Zn6S5Te (C2)

This crystal was built from Cd6S5Te (C2; itself made from CdS by substitution) by replacing Cd by Zn.

How was it computed?
Our DFT code relaxed the cell in r2SCAN, with our DFT code's soft PAW datasets, plane waves to 500 eV, Gaussian smearing of 0.02 eV. That geometry also served for the hybrid HSE06@PBE (GPAW). A copy was also relaxed with PBEsol (our DFT code).

Computing times, on virtual CPUs of a shared Intel Xeon (Granite Rapids) server
Method | k-points | One run
r2SCAN (our DFT code) | 5×5×4 | 2.8 min on 2 CPUs
r2SCAN (VASP) | 5×5×4 | not given
PBEsol (our DFT code) | 5×5×4 | 3 min on 1 CPU
HSE06@PBE (GPAW) | 3×3×2 | not given
One run is the wall time to compute the 12-atom cell from scratch, at fixed geometry with those k-points, plus any analysis of its bands, orbitals and charges, which differs between methods.

Spin-orbit coupling is left out of the properties listed below, though the crystal holds Te. The formation energy's elemental references include the S8 molecule.

Where are the atoms?
The crystal is monoclinic (C2). Its primitive cell in POSCAR format:
Zn6S5Te
1.0
6.1572 -2.7529 0.0001
6.1572 2.7529 0.0001
-2.4628 0 7.3983
S Zn Te
5 6 1
Direct
0.4145 0.2447 0.6583
0.4165 0.2506 0.1737
0.7553 0.5855 0.3417
0.0836 0.9164 0.5
0.7494 0.5835 0.8263
0.6279 0.0123 0.9093
0.6714 0.9941 0.4179
0.0059 0.3286 0.5821
0.3511 0.6441 0.7311
0.9877 0.3721 0.0907
0.3559 0.6489 0.2689
0.0808 0.9192 0

What does the calculation predict?
Band gap (eV): r2SCAN gives 2.18, HSE06@PBE gives 2.68, PBEsol gives 1.61
Formation energy (eV/atom): r2SCAN gives −0.894, PBEsol gives −0.730
Volume per atom (Å³): r2SCAN gives 20.90, PBEsol gives 20.50
Harmonic-mean electron mass (m_e): r2SCAN gives 0.185, PBEsol gives 0.154

In r2SCAN the gap is direct; the valence edge is mainly S p and Te p; the conduction edge is mainly Zn s and S s.

What is known of its stability?
At 0 K, the machine-learned potential PET-OMat-S+D3(BJ) finds no imaginary vibration in a supercell of 48 atoms.